Relaxed structures: ZrAuGa

One point defect at a time was put into ZrAuGa: Ga vacancy; Au-on-Zr antisite. The perfect cell has 54 atoms. Its lattice was held, and the atoms relaxed.

ZrAuGa (P3m1), relaxed in r2SCAN:
{"group": "P3m1", "cell": {"a": 4.38, "c": 6.708}, "sites": [["Au", "1b", "1/3", "2/3", 0.3092], ["Au", "1c", "2/3", "1/3", 0.809], ["Ga", "1b", "1/3", "2/3", 0.7208], ["Ga", "1c", "2/3", "1/3", 0.2206], ["Zr", "1a", 0, 0, 0.4994], ["Zr", "1a", 0, 0, 0.9995]]}

ZrAuGa (P3m1), relaxed in PBEsol:
{"group": "P3m1", "cell": {"a": 4.362, "c": 6.592}, "sites": [["Au", "1b", "1/3", "2/3", 0.3052], ["Au", "1c", "2/3", "1/3", 0.8042], ["Ga", "1b", "1/3", "2/3", 0.7241], ["Ga", "1c", "2/3", "1/3", 0.2232], ["Zr", "1a", 0, 0, 0.0011], ["Zr", "1a", 0, 0, 0.5008]]}

A neutral Ga vacancy in ZrAuGa (P3m1), 54-atom cell, relaxed in r2SCAN:
{"group": "R3m", "cell": {"a": 13.141, "c": 20.123}, "sites": [["Au", "3a", 0, 0, 0.047], ["Au", "3a", 0, 0, 0.3802], ["Au", "3a", 0, 0, 0.712], ["Au", "9b", 0.1089, 0.2179, 0.879], ["Au", "9b", 0.1107, 0.5553, 0.2142], ["Au", "9b", 0.1108, 0.2217, 0.2145], ["Au", "18c", 0.0015, 0.3335, 0.3813], ["Ga", "3a", 0, 0, 0.1843], ["Ga", "3a", 0, 0, 0.518], ["Ga", "9b", 0.109, 0.5545, 0.3507], ["Ga", "9b", 0.1099, 0.555, 0.6849], ["Ga", "9b", 0.111, 0.5555, 0.0182], ["Ga", "18c", 0.0012, 0.3342, 0.5177], ["Zr", "9b", 0.2088, 0.1044, 0.78], ["Zr", "9b", 0.2182, 0.1091, 0.9435], ["Zr", "9b", 0.2215, 0.4429, 0.9442], ["Zr", "9b", 0.2217, 0.4433, 0.7778], ["Zr", "9b", 0.2219, 0.4437, 0.278], ["Zr", "9b", 0.2222, 0.1111, 0.4443]]}

A neutral Ga vacancy in ZrAuGa (P3m1), 54-atom cell, relaxed in PBEsol:
{"group": "R3m", "cell": {"a": 13.086, "c": 19.776}, "sites": [["Au", "3a", 0, 0, 0.0465], ["Au", "3a", 0, 0, 0.3785], ["Au", "3a", 0, 0, 0.7106], ["Au", "9b", 0.1082, 0.2164, 0.8782], ["Au", "9b", 0.1109, 0.2218, 0.2131], ["Au", "9b", 0.111, 0.5555, 0.2127], ["Au", "18c", 0, 0.3346, 0.0466], ["Ga", "3a", 0, 0, 0.1858], ["Ga", "3a", 0, 0, 0.5186], ["Ga", "9b", 0.1094, 0.5547, 0.352], ["Ga", "9b", 0.1106, 0.5553, 0.6862], ["Ga", "9b", 0.111, 0.222, 0.3522], ["Ga", "18c", 0.0011, 0.3341, 0.5187], ["Zr", "9b", 0.2106, 0.1053, 0.7801], ["Zr", "9b", 0.2194, 0.1097, 0.9443], ["Zr", "9b", 0.2209, 0.4418, 0.9444], ["Zr", "9b", 0.2216, 0.4431, 0.7782], ["Zr", "9b", 0.2218, 0.4435, 0.2783], ["Zr", "9b", 0.2222, 0.1111, 0.4444]]}

A neutral Au-on-Zr antisite in ZrAuGa (P3m1), 54-atom cell, relaxed in r2SCAN:
{"group": "R3m", "cell": {"a": 13.141, "c": 20.123}, "sites": [["Au", "3a", 0, 0, 0.0086], ["Au", "9b", 0.1105, 0.2209, 0.9328], ["Au", "9b", 0.1107, 0.5554, 0.9363], ["Au", "9b", 0.1108, 0.2215, 0.6036], ["Au", "9b", 0.2208, 0.4416, 0.7718], ["Au", "9b", 0.2209, 0.1104, 0.4363], ["Au", "9b", 0.2214, 0.1107, 0.7682], ["Ga", "9b", 0.1095, 0.219, 0.0704], ["Ga", "9b", 0.1102, 0.5551, 0.0737], ["Ga", "9b", 0.1107, 0.2215, 0.7401], ["Ga", "9b", 0.2208, 0.4416, 0.5722], ["Ga", "9b", 0.2218, 0.1109, 0.2412], ["Ga", "9b", 0.2221, 0.1111, 0.5737], ["Zr", "3a", 0, 0, 0.1637], ["Zr", "3a", 0, 0, 0.3331], ["Zr", "3a", 0, 0, 0.5011], ["Zr", "3a", 0, 0, 0.6689], ["Zr", "3a", 0, 0, 0.8408], ["Zr", "18c", 0, 0.3325, 0.4997], ["Zr", "18c", 0.0007, 0.3324, 0.0001]]}

A neutral Au-on-Zr antisite in ZrAuGa (P3m1), 54-atom cell, relaxed in PBEsol:
{"group": "R3m", "cell": {"a": 13.086, "c": 19.776}, "sites": [["Au", "3a", 0, 0, 0.0069], ["Au", "9b", 0.1104, 0.2209, 0.9316], ["Au", "9b", 0.1107, 0.2213, 0.6024], ["Au", "9b", 0.111, 0.5555, 0.9349], ["Au", "9b", 0.2212, 0.1106, 0.435], ["Au", "9b", 0.2213, 0.4426, 0.77], ["Au", "9b", 0.2216, 0.1108, 0.7668], ["Ga", "9b", 0.1098, 0.2197, 0.0714], ["Ga", "9b", 0.1105, 0.5552, 0.075], ["Ga", "9b", 0.1108, 0.2216, 0.7414], ["Ga", "9b", 0.2208, 0.4415, 0.5733], ["Ga", "9b", 0.222, 0.111, 0.2424], ["Ga", "9b", 0.2222, 0.1111, 0.5747], ["Zr", "3a", 0, 0, 0.1638], ["Zr", "3a", 0, 0, 0.3335], ["Zr", "3a", 0, 0, 0.5013], ["Zr", "3a", 0, 0, 0.6691], ["Zr", "3a", 0, 0, 0.8407], ["Zr", "18c", 0.0004, 0.3328, 0.0005], ["Zr", "18c", 0.0007, 0.3339, 0.1669]]}
